Relaxed structures: Zn2InAlO5

Biaxial strain was applied to Zn2InAlO5 in the (0001) plane. Positive strain is tensile. Indices refer to the conventional cell of the ordered crystal (P63/mmc). The atoms and the rest of the lattice relaxed, so that the only stress is the imposed one.

Zn2InAlO5 (P63/mmc), relaxed in r2SCAN (our DFT code):
{"group": "P6_3/mmc", "cell": {"a": 3.249, "c": 22.339}, "sites": [["Al", "2d", "1/3", "2/3", 0.75], ["In", "2a", 0, 0, 0], ["O", "2c", "1/3", "2/3", 0.25], ["O", "4f", "1/3", "2/3", 0.0494], ["O", "4f", "1/3", "2/3", 0.6659], ["Zn", "4f", "1/3", "2/3", 0.1372]]}

Zn2InAlO5 (P63/mmc), relaxed in PBEsol (our DFT code):
{"group": "P6_3/mmc", "cell": {"a": 3.252, "c": 22.336}, "sites": [["Al", "2d", "1/3", "2/3", 0.75], ["In", "2a", 0, 0, 0], ["O", "2c", "1/3", "2/3", 0.25], ["O", "4f", "1/3", "2/3", 0.0495], ["O", "4f", "1/3", "2/3", 0.6656], ["Zn", "4f", "1/3", "2/3", 0.1371]]}

Zn2InAlO5 (P63/mmc), relaxed in LDA (VASP):
{"group": "P6_3/mmc", "cell": {"a": 3.222, "c": 22.165}, "sites": [["Al", "2d", "1/3", "2/3", 0.75], ["In", "2a", 0, 0, 0], ["O", "2c", "1/3", "2/3", 0.25], ["O", "4f", "1/3", "2/3", 0.0496], ["O", "4f", "1/3", "2/3", 0.6655], ["Zn", "4f", "1/3", "2/3", 0.1369]]}

Zn2InAlO5 (P63/mmc), relaxed in r2SCAN+rVV10 (our DFT code):
{"group": "P6_3/mmc", "cell": {"a": 3.24, "c": 22.297}, "sites": [["Al", "2d", "1/3", "2/3", 0.75], ["In", "2a", 0, 0, 0], ["O", "2c", "1/3", "2/3", 0.25], ["O", "4f", "1/3", "2/3", 0.0495], ["O", "4f", "1/3", "2/3", 0.6658], ["Zn", "4f", "1/3", "2/3", 0.1371]]}

Zn2InAlO5 (P63/mmc), relaxed in WC (SIESTA):
{"group": "P6_3/mmc", "cell": {"a": 3.269, "c": 22.333}, "sites": [["Al", "2d", "1/3", "2/3", 0.75], ["In", "2a", 0, 0, 0], ["O", "2c", "1/3", "2/3", 0.25], ["O", "4f", "1/3", "2/3", 0.0499], ["O", "4f", "1/3", "2/3", 0.6656], ["Zn", "4f", "1/3", "2/3", 0.1378]]}

Zn2InAlO5 (P63/mmc), -1% biaxial strain in the (0001) plane, relaxed in r2SCAN (our DFT code):
{"group": "P6_3/mmc", "cell": {"a": 3.217, "c": 22.524}, "sites": [["Al", "2d", "1/3", "2/3", 0.75], ["In", "2a", 0, 0, 0], ["O", "2c", "1/3", "2/3", 0.25], ["O", "4f", "1/3", "2/3", 0.0497], ["O", "4f", "1/3", "2/3", 0.6662], ["Zn", "4f", "1/3", "2/3", 0.1367]]}

Zn2InAlO5 (P63/mmc), -1% biaxial strain in the (0001) plane, relaxed in PBEsol (our DFT code):
{"group": "P6_3/mmc", "cell": {"a": 3.219, "c": 22.524}, "sites": [["Al", "2d", "1/3", "2/3", 0.75], ["In", "2a", 0, 0, 0], ["O", "2c", "1/3", "2/3", 0.25], ["O", "4f", "1/3", "2/3", 0.0498], ["O", "4f", "1/3", "2/3", 0.666], ["Zn", "4f", "1/3", "2/3", 0.1366]]}

Zn2InAlO5 (P63/mmc), -1% biaxial strain in the (0001) plane, relaxed in LDA (VASP):
{"group": "P6_3/mmc", "cell": {"a": 3.19, "c": 22.351}, "sites": [["Al", "2d", "1/3", "2/3", 0.75], ["In", "2a", 0, 0, 0], ["O", "2c", "1/3", "2/3", 0.25], ["O", "4f", "1/3", "2/3", 0.0499], ["O", "4f", "1/3", "2/3", 0.6658], ["Zn", "4f", "1/3", "2/3", 0.1365]]}

Zn2InAlO5 (P63/mmc), -1% biaxial strain in the (0001) plane, relaxed in r2SCAN+rVV10 (our DFT code):
{"group": "P6_3/mmc", "cell": {"a": 3.208, "c": 22.483}, "sites": [["Al", "2d", "1/3", "2/3", 0.75], ["In", "2a", 0, 0, 0], ["O", "2c", "1/3", "2/3", 0.25], ["O", "4f", "1/3", "2/3", 0.0498], ["O", "4f", "1/3", "2/3", 0.6661], ["Zn", "4f", "1/3", "2/3", 0.1366]]}

Zn2InAlO5 (P63/mmc), -1% biaxial strain in the (0001) plane, relaxed in WC (SIESTA):
{"group": "P6_3/mmc", "cell": {"a": 3.236, "c": 22.518}, "sites": [["Al", "2d", "1/3", "2/3", 0.75], ["In", "2a", 0, 0, 0], ["O", "2c", "1/3", "2/3", 0.25], ["O", "4f", "1/3", "2/3", 0.0502], ["O", "4f", "1/3", "2/3", 0.666], ["Zn", "4f", "1/3", "2/3", 0.1374]]}

Zn2InAlO5 (P63/mmc), +1% biaxial strain in the (0001) plane, relaxed in r2SCAN (our DFT code):
{"group": "P6_3/mmc", "cell": {"a": 3.282, "c": 22.155}, "sites": [["Al", "2d", "1/3", "2/3", 0.75], ["In", "2a", 0, 0, 0], ["O", "2c", "1/3", "2/3", 0.25], ["O", "4f", "1/3", "2/3", 0.0492], ["O", "4f", "1/3", "2/3", 0.6656], ["Zn", "4f", "1/3", "2/3", 0.1376]]}

Zn2InAlO5 (P63/mmc), +1% biaxial strain in the (0001) plane, relaxed in PBEsol (our DFT code):
{"group": "P6_3/mmc", "cell": {"a": 3.284, "c": 22.149}, "sites": [["Al", "2d", "1/3", "2/3", 0.75], ["In", "2a", 0, 0, 0], ["O", "2c", "1/3", "2/3", 0.25], ["O", "4f", "1/3", "2/3", 0.0492], ["O", "4f", "1/3", "2/3", 0.6653], ["Zn", "4f", "1/3", "2/3", 0.1375]]}

Zn2InAlO5 (P63/mmc), +1% biaxial strain in the (0001) plane, relaxed in LDA (VASP):
{"group": "P6_3/mmc", "cell": {"a": 3.254, "c": 21.98}, "sites": [["Al", "2d", "1/3", "2/3", 0.75], ["In", "2a", 0, 0, 0], ["O", "2c", "1/3", "2/3", 0.25], ["O", "4f", "1/3", "2/3", 0.0493], ["O", "4f", "1/3", "2/3", 0.6652], ["Zn", "4f", "1/3", "2/3", 0.1374]]}

Zn2InAlO5 (P63/mmc), +1% biaxial strain in the (0001) plane, relaxed in r2SCAN+rVV10 (our DFT code):
{"group": "P6_3/mmc", "cell": {"a": 3.273, "c": 22.111}, "sites": [["Al", "2d", "1/3", "2/3", 0.75], ["In", "2a", 0, 0, 0], ["O", "2c", "1/3", "2/3", 0.25], ["O", "4f", "1/3", "2/3", 0.0492], ["O", "4f", "1/3", "2/3", 0.6655], ["Zn", "4f", "1/3", "2/3", 0.1375]]}

Zn2InAlO5 (P63/mmc), +1% biaxial strain in the (0001) plane, relaxed in WC (SIESTA):
{"group": "P6_3/mmc", "cell": {"a": 3.302, "c": 22.14}, "sites": [["Al", "2d", "1/3", "2/3", 0.75], ["In", "2a", 0, 0, 0], ["O", "2c", "1/3", "2/3", 0.25], ["O", "4f", "1/3", "2/3", 0.0496], ["O", "4f", "1/3", "2/3", 0.6652], ["Zn", "4f", "1/3", "2/3", 0.1383]]}

Zn2InAlO5 (P63/mmc), +2% biaxial strain in the (0001) plane, relaxed in r2SCAN (our DFT code):
{"group": "P6_3/mmc", "cell": {"a": 3.314, "c": 21.971}, "sites": [["Al", "2d", "1/3", "2/3", 0.75], ["In", "2a", 0, 0, 0], ["O", "2c", "1/3", "2/3", 0.25], ["O", "4f", "1/3", "2/3", 0.0489], ["O", "4f", "1/3", "2/3", 0.6653], ["Zn", "4f", "1/3", "2/3", 0.1381]]}

Zn2InAlO5 (P63/mmc), +2% biaxial strain in the (0001) plane, relaxed in PBEsol (our DFT code):
{"group": "P6_3/mmc", "cell": {"a": 3.317, "c": 21.963}, "sites": [["Al", "2d", "1/3", "2/3", 0.75], ["In", "2a", 0, 0, 0], ["O", "2c", "1/3", "2/3", 0.25], ["O", "4f", "1/3", "2/3", 0.0489], ["O", "4f", "1/3", "2/3", 0.665], ["Zn", "4f", "1/3", "2/3", 0.138]]}

Zn2InAlO5 (P63/mmc), +2% biaxial strain in the (0001) plane, relaxed in LDA (VASP):
{"group": "P6_3/mmc", "cell": {"a": 3.287, "c": 21.795}, "sites": [["Al", "2d", "1/3", "2/3", 0.75], ["In", "2a", 0, 0, 0], ["O", "2c", "1/3", "2/3", 0.25], ["O", "4f", "1/3", "2/3", 0.049], ["O", "4f", "1/3", "2/3", 0.6649], ["Zn", "4f", "1/3", "2/3", 0.1378]]}

Zn2InAlO5 (P63/mmc), +2% biaxial strain in the (0001) plane, relaxed in r2SCAN+rVV10 (our DFT code):
{"group": "P6_3/mmc", "cell": {"a": 3.305, "c": 21.928}, "sites": [["Al", "2d", "1/3", "2/3", 0.75], ["In", "2a", 0, 0, 0], ["O", "2c", "1/3", "2/3", 0.25], ["O", "4f", "1/3", "2/3", 0.0489], ["O", "4f", "1/3", "2/3", 0.6652], ["Zn", "4f", "1/3", "2/3", 0.138]]}

Zn2InAlO5 (P63/mmc), +2% biaxial strain in the (0001) plane, relaxed in WC (SIESTA):
{"group": "P6_3/mmc", "cell": {"a": 3.335, "c": 21.96}, "sites": [["Al", "2d", "1/3", "2/3", 0.75], ["In", "2a", 0, 0, 0], ["O", "2c", "1/3", "2/3", 0.25], ["O", "4f", "1/3", "2/3", 0.0493], ["O", "4f", "1/3", "2/3", 0.6649], ["Zn", "4f", "1/3", "2/3", 0.1386]]}

Zn2InAlO5 (P63/mmc), +2% biaxial strain in the (0001) plane, other dimensions held, relaxed in r2SCAN (our DFT code):
{"group": "P6_3/mmc", "cell": {"a": 3.314, "c": 22.339}, "sites": [["Al", "2d", "1/3", "2/3", 0.75], ["In", "2a", 0, 0, 0], ["O", "2c", "1/3", "2/3", 0.25], ["O", "4f", "1/3", "2/3", 0.049], ["O", "4f", "1/3", "2/3", 0.6658], ["Zn", "4f", "1/3", "2/3", 0.1378]]}

Zn2InAlO5 (P63/mmc), +2% biaxial strain in the (0001) plane, other dimensions held, relaxed in PBEsol (our DFT code):
{"group": "P6_3/mmc", "cell": {"a": 3.317, "c": 22.336}, "sites": [["Al", "2d", "1/3", "2/3", 0.75], ["In", "2a", 0, 0, 0], ["O", "2c", "1/3", "2/3", 0.25], ["O", "4f", "1/3", "2/3", 0.0491], ["O", "4f", "1/3", "2/3", 0.6655], ["Zn", "4f", "1/3", "2/3", 0.1376]]}

Zn2InAlO5 (P63/mmc), +2% biaxial strain in the (0001) plane, other dimensions held, relaxed in LDA (VASP):
{"group": "P6_3/mmc", "cell": {"a": 3.287, "c": 22.166}, "sites": [["Al", "2d", "1/3", "2/3", 0.75], ["In", "2a", 0, 0, 0], ["O", "2c", "1/3", "2/3", 0.25], ["O", "4f", "1/3", "2/3", 0.0491], ["O", "4f", "1/3", "2/3", 0.6653], ["Zn", "4f", "1/3", "2/3", 0.1374]]}

Zn2InAlO5 (P63/mmc), +2% biaxial strain in the (0001) plane, other dimensions held, relaxed in r2SCAN+rVV10 (our DFT code):
{"group": "P6_3/mmc", "cell": {"a": 3.305, "c": 22.297}, "sites": [["Al", "2d", "1/3", "2/3", 0.75], ["In", "2a", 0, 0, 0], ["O", "2c", "1/3", "2/3", 0.25], ["O", "4f", "1/3", "2/3", 0.0491], ["O", "4f", "1/3", "2/3", 0.6657], ["Zn", "4f", "1/3", "2/3", 0.1377]]}

Zn2InAlO5 (P63/mmc), +2% biaxial strain in the (0001) plane, other dimensions held, relaxed in WC (SIESTA):
{"group": "P6_3/mmc", "cell": {"a": 3.335, "c": 22.334}, "sites": [["Al", "2d", "1/3", "2/3", 0.75], ["In", "2a", 0, 0, 0], ["O", "2c", "1/3", "2/3", 0.25], ["O", "4f", "1/3", "2/3", 0.0495], ["O", "4f", "1/3", "2/3", 0.6654], ["Zn", "4f", "1/3", "2/3", 0.1383]]}
